Relaxed structures: AlP

Films of AlP with (110) faces were cut to different thicknesses. Each has the bulk's composition, and bare surfaces. The in-plane lattice was held at the bulk's, and all atoms relaxed.

The (110) surface of AlP (F-43m), 5.8 Å film, relaxed in r2SCAN (GPAW):
6
Lattice="5.4809 0 0 0 3.8756 0 0 0 16.8696" pbc="T T F"
P 1.378 0 6.328
Al 2.535 1.938 6.85
Al 0.216 0 8.435
P 4.289 1.938 8.435
Al 2.535 1.938 10.02
P 1.378 0 10.542

The (110) surface of AlP (F-43m), 9.7 Å film, relaxed in r2SCAN (GPAW):
10
Lattice="5.4809 0 0 0 3.8756 0 0 0 20.7392" pbc="T T F"
P 1.339 0 6.329
Al 2.452 1.938 6.924
Al 0.121 0 8.358
P 4.227 1.938 8.434
P 1.439 0 10.37
Al 2.836 1.938 10.37
P 4.227 1.938 12.306
Al 0.121 0 12.381
Al 2.452 1.938 13.815
P 1.339 0 14.41

The (110) surface of AlP (F-43m), 13.5 Å film, relaxed in r2SCAN (GPAW):
14
Lattice="5.4809 0 0 0 3.8756 0 0 0 24.6088" pbc="T T F"
P 1.315 0 6.322
Al 2.426 1.938 6.924
Al 0.088 0 8.344
P 4.197 1.938 8.439
P 1.424 0 10.346
Al 2.806 1.938 10.384
Al 0.078 0 12.304
P 4.186 1.938 12.304
Al 2.806 1.938 14.225
P 1.424 0 14.263
P 4.197 1.938 16.17
Al 0.088 0 16.265
Al 2.426 1.938 17.685
P 1.315 0 18.287

The (110) surface of AlP (F-43m), 17.4 Å film, relaxed in r2SCAN (GPAW):
18
Lattice="5.4809 0 0 0 3.8756 0 0 0 28.4784" pbc="T T F"
P 1.301 0 6.318
Al 2.411 1.938 6.921
Al 0.073 0 8.339
P 4.181 1.938 8.437
P 1.409 0 10.34
Al 2.792 1.938 10.384
Al 0.058 0 12.291
P 4.167 1.938 12.309
P 1.421 0 14.239
Al 2.79 1.938 14.239
Al 0.058 0 16.187
P 4.167 1.938 16.17
P 1.409 0 18.139
Al 2.792 1.938 18.094
P 4.181 1.938 20.041
Al 0.073 0 20.14
Al 2.411 1.938 21.557
P 1.301 0 22.161
